Relaxed structures: ScZr2In3

Biaxial strain was applied to ScZr2In3 in the (010) plane. Positive strain is tensile. Indices refer to the conventional cell of the ordered crystal (Cmmm). On the tetragonal axes of the simpler crystal in which Sc and Zr aren't told apart, (010) is of the type {110}. The atoms and the rest of the lattice relaxed, so that the only stress is the imposed one.

ScZr2In3 (Cmmm), relaxed in PBEsol (VASP):
{"group": "Cmmm", "cell": {"a": 4.417, "b": 13.298, "c": 4.354}, "sites": [["In", "2c", 0, 0.5, 0.5], ["In", "4j", 0, 0.1664, 0.5], ["Sc", "2a", 0, 0, 0], ["Zr", "4i", 0, 0.3331, 0]]}

ScZr2In3 (Cmmm), -1.2% biaxial strain in the (010) plane, relaxed in r2SCAN (VASP):
{"group": "Cmmm", "cell": {"a": 4.41, "b": 13.569, "c": 4.357}, "sites": [["In", "2c", 0, 0.5, 0.5], ["In", "4j", 0, 0.1662, 0.5], ["Sc", "2a", 0, 0, 0], ["Zr", "4i", 0, 0.3327, 0]]}

ScZr2In3 (Cmmm), -1.2% biaxial strain in the (010) plane, relaxed in PBEsol (VASP):
{"group": "Cmmm", "cell": {"a": 4.364, "b": 13.45, "c": 4.301}, "sites": [["In", "2c", 0, 0.5, 0.5], ["In", "4j", 0, 0.1663, 0.5], ["Sc", "2a", 0, 0, 0], ["Zr", "4i", 0, 0.3331, 0]]}

ScZr2In3 (Cmmm), -2.4% biaxial strain in the (010) plane, relaxed in r2SCAN (VASP):
{"group": "Cmmm", "cell": {"a": 4.356, "b": 13.721, "c": 4.304}, "sites": [["In", "2c", 0, 0.5, 0.5], ["In", "4j", 0, 0.1661, 0.5], ["Sc", "2a", 0, 0, 0], ["Zr", "4i", 0, 0.3327, 0]]}

ScZr2In3 (Cmmm), -2.4% biaxial strain in the (010) plane, relaxed in PBEsol (VASP):
{"group": "Cmmm", "cell": {"a": 4.311, "b": 13.606, "c": 4.249}, "sites": [["In", "2c", 0, 0.5, 0.5], ["In", "4j", 0, 0.1662, 0.5], ["Sc", "2a", 0, 0, 0], ["Zr", "4i", 0, 0.333, 0]]}

ScZr2In3 (Cmmm), -3.6% biaxial strain in the (010) plane, relaxed in r2SCAN (VASP):
{"group": "Cmmm", "cell": {"a": 4.303, "b": 13.88, "c": 4.252}, "sites": [["In", "2c", 0, 0.5, 0.5], ["In", "4j", 0, 0.166, 0.5], ["Sc", "2a", 0, 0, 0], ["Zr", "4i", 0, 0.3326, 0]]}

ScZr2In3 (Cmmm), -3.6% biaxial strain in the (010) plane, relaxed in PBEsol (VASP):
{"group": "Cmmm", "cell": {"a": 4.258, "b": 13.767, "c": 4.197}, "sites": [["In", "2c", 0, 0.5, 0.5], ["In", "4j", 0, 0.1661, 0.5], ["Sc", "2a", 0, 0, 0], ["Zr", "4i", 0, 0.3329, 0]]}

ScZr2In3 (Cmmm), -3.6% biaxial strain in the (010) plane, other dimensions held, relaxed in r2SCAN (VASP):
{"group": "Cmmm", "cell": {"a": 4.303, "b": 13.423, "c": 4.252}, "sites": [["In", "2c", 0, 0.5, 0.5], ["In", "4j", 0, 0.1659, 0.5], ["Sc", "2a", 0, 0, 0], ["Zr", "4i", 0, 0.3331, 0]]}

ScZr2In3 (Cmmm), -3.6% biaxial strain in the (010) plane, other dimensions held, relaxed in PBEsol (VASP):
{"group": "Cmmm", "cell": {"a": 4.258, "b": 13.298, "c": 4.197}, "sites": [["In", "2c", 0, 0.5, 0.5], ["In", "4j", 0, 0.1659, 0.5], ["Sc", "2a", 0, 0, 0], ["Zr", "4i", 0, 0.3333, 0]]}
